Relaxed structures: Al5P4As

A uniaxial stress strained Al5P4As along [100]. Positive strain is tensile. Indices refer to the conventional cell of the ordered crystal (I-4m2). On the cubic axes of the simpler crystal in which P and As aren't told apart, [100] is of the type <110>. The atoms and the rest of the lattice relaxed, so that the only stress is the imposed one.

Al5P4As (I-4m2), relaxed in r2SCAN (VASP):
{"group": "I-4m2", "cell": {"a": 3.898, "c": 27.552}, "sites": [["Al", "2a", 0, 0, 0], ["Al", "4e", 0, 0, 0.1972], ["Al", "4e", 0, 0, 0.4015], ["As", "2c", 0, 0.5, 0.25], ["P", "4f", 0, 0.5, 0.0493], ["P", "4f", 0, 0.5, 0.6479]]}

Al5P4As (I-4m2), relaxed in MS-B86bl (VASP):
{"group": "I-4m2", "cell": {"a": 3.923, "c": 27.731}, "sites": [["Al", "2a", 0, 0, 0], ["Al", "4e", 0, 0, 0.1971], ["Al", "4e", 0, 0, 0.4015], ["As", "2c", 0, 0.5, 0.25], ["P", "4f", 0, 0.5, 0.0493], ["P", "4f", 0, 0.5, 0.6478]]}

Al5P4As (I-4m2), -1.2% uniaxial strain along [100], relaxed in r2SCAN (VASP):
{"group": "Imm2", "cell": {"a": 3.852, "b": 3.899, "c": 27.708}, "sites": [["Al", "2b", 0, 0.5, 0.1971], ["Al", "2b", 0, 0.5, 0.4013], ["Al", "2b", 0, 0.5, 0.5984], ["Al", "2b", 0, 0.5, 0.8026], ["Al", "2b", 0, 0.5, 0.9998], ["As", "2a", 0, 0, 0.7502], ["P", "2a", 0, 0, 0.1481], ["P", "2a", 0, 0, 0.3523], ["P", "2a", 0, 0, 0.5495], ["P", "2a", 0, 0, 0.9509]]}

Al5P4As (I-4m2), -1.2% uniaxial strain along [100], relaxed in PBEsol (VASP):
{"group": "Imm2", "cell": {"a": 3.852, "b": 3.9, "c": 27.709}, "sites": [["Al", "2b", 0, 0.5, 0.1969], ["Al", "2b", 0, 0.5, 0.4013], ["Al", "2b", 0, 0.5, 0.5983], ["Al", "2b", 0, 0.5, 0.8027], ["Al", "2b", 0, 0.5, 0.9998], ["As", "2a", 0, 0, 0.7502], ["P", "2a", 0, 0, 0.148], ["P", "2a", 0, 0, 0.3524], ["P", "2a", 0, 0, 0.5494], ["P", "2a", 0, 0, 0.9509]]}

Al5P4As (I-4m2), -1.2% uniaxial strain along [100], relaxed in MS-B86bl (VASP):
{"group": "Imm2", "cell": {"a": 3.876, "b": 3.924, "c": 27.884}, "sites": [["Al", "2a", 0, 0, 0.197], ["Al", "2a", 0, 0, 0.4013], ["Al", "2a", 0, 0, 0.5984], ["Al", "2a", 0, 0, 0.8027], ["Al", "2a", 0, 0, 0.9998], ["As", "2b", 0, 0.5, 0.7502], ["P", "2b", 0, 0.5, 0.148], ["P", "2b", 0, 0.5, 0.3523], ["P", "2b", 0, 0.5, 0.5494], ["P", "2b", 0, 0.5, 0.9509]]}

Al5P4As (I-4m2), -2.4% uniaxial strain along [100], relaxed in r2SCAN (VASP):
{"group": "Imm2", "cell": {"a": 3.805, "b": 3.9, "c": 27.86}, "sites": [["Al", "2b", 0, 0.5, 0.1969], ["Al", "2b", 0, 0.5, 0.4011], ["Al", "2b", 0, 0.5, 0.5982], ["Al", "2b", 0, 0.5, 0.8024], ["Al", "2b", 0, 0.5, 0.9997], ["As", "2a", 0, 0, 0.7504], ["P", "2a", 0, 0, 0.1483], ["P", "2a", 0, 0, 0.3524], ["P", "2a", 0, 0, 0.5497], ["P", "2a", 0, 0, 0.9511]]}

Al5P4As (I-4m2), -2.4% uniaxial strain along [100], relaxed in PBEsol (VASP):
{"group": "Imm2", "cell": {"a": 3.805, "b": 3.901, "c": 27.868}, "sites": [["Al", "2b", 0, 0.5, 0.1967], ["Al", "2b", 0, 0.5, 0.4011], ["Al", "2b", 0, 0.5, 0.5981], ["Al", "2b", 0, 0.5, 0.8025], ["Al", "2b", 0, 0.5, 0.9996], ["As", "2a", 0, 0, 0.7504], ["P", "2a", 0, 0, 0.1482], ["P", "2a", 0, 0, 0.3525], ["P", "2a", 0, 0, 0.5496], ["P", "2a", 0, 0, 0.9511]]}

Al5P4As (I-4m2), -2.4% uniaxial strain along [100], relaxed in MS-B86bl (VASP):
{"group": "Imm2", "cell": {"a": 3.829, "b": 3.926, "c": 28.033}, "sites": [["Al", "2b", 0, 0.5, 0.1968], ["Al", "2b", 0, 0.5, 0.4011], ["Al", "2b", 0, 0.5, 0.5982], ["Al", "2b", 0, 0.5, 0.8025], ["Al", "2b", 0, 0.5, 0.9997], ["As", "2a", 0, 0, 0.7504], ["P", "2a", 0, 0, 0.1482], ["P", "2a", 0, 0, 0.3525], ["P", "2a", 0, 0, 0.5496], ["P", "2a", 0, 0, 0.9511]]}

Al5P4As (I-4m2), -3.6% uniaxial strain along [100], relaxed in r2SCAN (VASP):
{"group": "Imm2", "cell": {"a": 3.758, "b": 3.901, "c": 28.007}, "sites": [["Al", "2b", 0, 0.5, 0.1968], ["Al", "2b", 0, 0.5, 0.4009], ["Al", "2b", 0, 0.5, 0.5981], ["Al", "2b", 0, 0.5, 0.8021], ["Al", "2b", 0, 0.5, 0.9995], ["As", "2a", 0, 0, 0.7506], ["P", "2a", 0, 0, 0.1485], ["P", "2a", 0, 0, 0.3526], ["P", "2a", 0, 0, 0.5498], ["P", "2a", 0, 0, 0.9512]]}

Al5P4As (I-4m2), -3.6% uniaxial strain along [100], relaxed in PBEsol (VASP):
{"group": "Imm2", "cell": {"a": 3.758, "b": 3.903, "c": 28.022}, "sites": [["Al", "2a", 0, 0, 0.1966], ["Al", "2a", 0, 0, 0.4009], ["Al", "2a", 0, 0, 0.598], ["Al", "2a", 0, 0, 0.8022], ["Al", "2a", 0, 0, 0.9994], ["As", "2b", 0, 0.5, 0.7506], ["P", "2b", 0, 0.5, 0.1484], ["P", "2b", 0, 0.5, 0.3527], ["P", "2b", 0, 0.5, 0.5499], ["P", "2b", 0, 0.5, 0.9513]]}

Al5P4As (I-4m2), -3.6% uniaxial strain along [100], relaxed in MS-B86bl (VASP):
{"group": "Imm2", "cell": {"a": 3.782, "b": 3.927, "c": 28.178}, "sites": [["Al", "2b", 0, 0.5, 0.1966], ["Al", "2b", 0, 0.5, 0.4009], ["Al", "2b", 0, 0.5, 0.598], ["Al", "2b", 0, 0.5, 0.8023], ["Al", "2b", 0, 0.5, 0.9995], ["As", "2a", 0, 0, 0.7506], ["P", "2a", 0, 0, 0.1484], ["P", "2a", 0, 0, 0.3526], ["P", "2a", 0, 0, 0.5498], ["P", "2a", 0, 0, 0.9513]]}

Al5P4As (I-4m2), -3.6% uniaxial strain along [100], other dimensions held, relaxed in r2SCAN (VASP):
{"group": "Imm2", "cell": {"a": 3.758, "b": 3.898, "c": 27.552}, "sites": [["Al", "2a", 0, 0, 0.1967], ["Al", "2a", 0, 0, 0.4009], ["Al", "2a", 0, 0, 0.598], ["Al", "2a", 0, 0, 0.8022], ["Al", "2a", 0, 0, 0.9994], ["As", "2b", 0, 0.5, 0.7506], ["P", "2b", 0, 0.5, 0.1485], ["P", "2b", 0, 0.5, 0.3526], ["P", "2b", 0, 0.5, 0.5499], ["P", "2b", 0, 0.5, 0.9513]]}

Al5P4As (I-4m2), -3.6% uniaxial strain along [100], other dimensions held, relaxed in PBEsol (VASP):
{"group": "Imm2", "cell": {"a": 3.758, "b": 3.899, "c": 27.544}, "sites": [["Al", "2a", 0, 0, 0.1965], ["Al", "2a", 0, 0, 0.4009], ["Al", "2a", 0, 0, 0.5979], ["Al", "2a", 0, 0, 0.8023], ["Al", "2a", 0, 0, 0.9994], ["As", "2b", 0, 0.5, 0.7506], ["P", "2b", 0, 0.5, 0.1484], ["P", "2b", 0, 0.5, 0.3528], ["P", "2b", 0, 0.5, 0.5499], ["P", "2b", 0, 0.5, 0.9513]]}

Al5P4As (I-4m2), -3.6% uniaxial strain along [100], other dimensions held, relaxed in MS-B86bl (VASP):
{"group": "Imm2", "cell": {"a": 3.782, "b": 3.923, "c": 27.732}, "sites": [["Al", "2b", 0, 0.5, 0.1966], ["Al", "2b", 0, 0.5, 0.4009], ["Al", "2b", 0, 0.5, 0.598], ["Al", "2b", 0, 0.5, 0.8023], ["Al", "2b", 0, 0.5, 0.9994], ["As", "2a", 0, 0, 0.7506], ["P", "2a", 0, 0, 0.1484], ["P", "2a", 0, 0, 0.3527], ["P", "2a", 0, 0, 0.5498], ["P", "2a", 0, 0, 0.9513]]}
